Relaxed structures: SnGe2

Films of SnGe2 with (010) faces were cut to different thicknesses. Hydrogen caps every broken bond. Indices refer to the conventional cell of the ordered crystal (Imm2). On the cubic axes of the simpler crystal in which Ge and Sn aren't told apart, (010) is of the type {110}. The in-plane lattice was held at the bulk's, and all atoms relaxed.

SnGe2 (Imm2), relaxed in PBE (GPAW):
{"group": "Imm2", "cell": {"a": 4.283, "b": 12.848, "c": 6.065}, "sites": [["Ge", "2a", 0, 0, 0.2493], ["Ge", "2b", 0, 0.5, 0.9781], ["Ge", "4d", 0, 0.1591, 0.0113], ["Sn", "4d", 0, 0.335, 0.25]]}

The (010) surface of SnGe2 (Imm2), 6.4 Å film, hydrogen-capped, relaxed in PBE (GPAW):
10
Lattice="4.2835 0 0 0 6.0644 0 0 0 20.1881" pbc="T T F"
H 0 5.437 6.52
H 2.142 2.098 6.83
Sn 0 4.554 8.015
Ge 2.142 3.015 8.104
Ge 0 0.155 10.094
Ge 2.142 1.544 10.094
Ge 2.142 3.015 12.085
Sn 0 4.554 12.173
H 2.142 2.098 13.359
H 0 5.437 13.668

The (010) surface of SnGe2 (Imm2), 12.8 Å film, hydrogen-capped, relaxed in PBE (GPAW):
16
Lattice="4.2835 0 0 0 6.0644 0 0 0 26.612" pbc="T T F"
H 0 5.425 6.512
H 2.142 2.083 6.841
Sn 0 4.547 8.012
Ge 2.142 3.009 8.111
Ge 0 0.148 10.097
Ge 2.142 1.538 10.111
Ge 2.142 2.977 12.147
Sn 0 4.564 12.212
Sn 2.142 1.532 14.4
Ge 0 6.009 14.465
Ge 2.142 3.18 16.515
Ge 0 4.57 16.501
Ge 0 6.041 18.501
Sn 2.142 1.515 18.6
H 0 5.115 19.771
H 2.142 2.393 20.1

The (010) surface of SnGe2 (Imm2), 19.3 Å film, hydrogen-capped, relaxed in PBE (GPAW):
22
Lattice="4.2835 0 0 0 6.0644 0 0 0 33.0359" pbc="T T F"
H 0 5.422 6.508
H 2.142 2.081 6.834
Sn 0 4.543 8.009
Ge 2.142 3.005 8.106
Ge 0 0.144 10.096
Ge 2.142 1.533 10.105
Ge 2.142 2.972 12.142
Sn 0 4.561 12.213
Sn 2.142 1.528 14.398
Ge 0 6.005 14.472
Ge 2.142 3.174 16.518
Ge 0 4.565 16.518
Sn 2.142 1.528 18.638
Ge 0 6.005 18.563
Sn 0 4.561 20.823
Ge 2.142 2.972 20.894
Ge 0 0.144 22.94
Ge 2.142 1.533 22.931
Ge 2.142 3.005 24.93
Sn 0 4.543 25.027
H 2.142 2.081 26.202
H 0 5.422 26.528
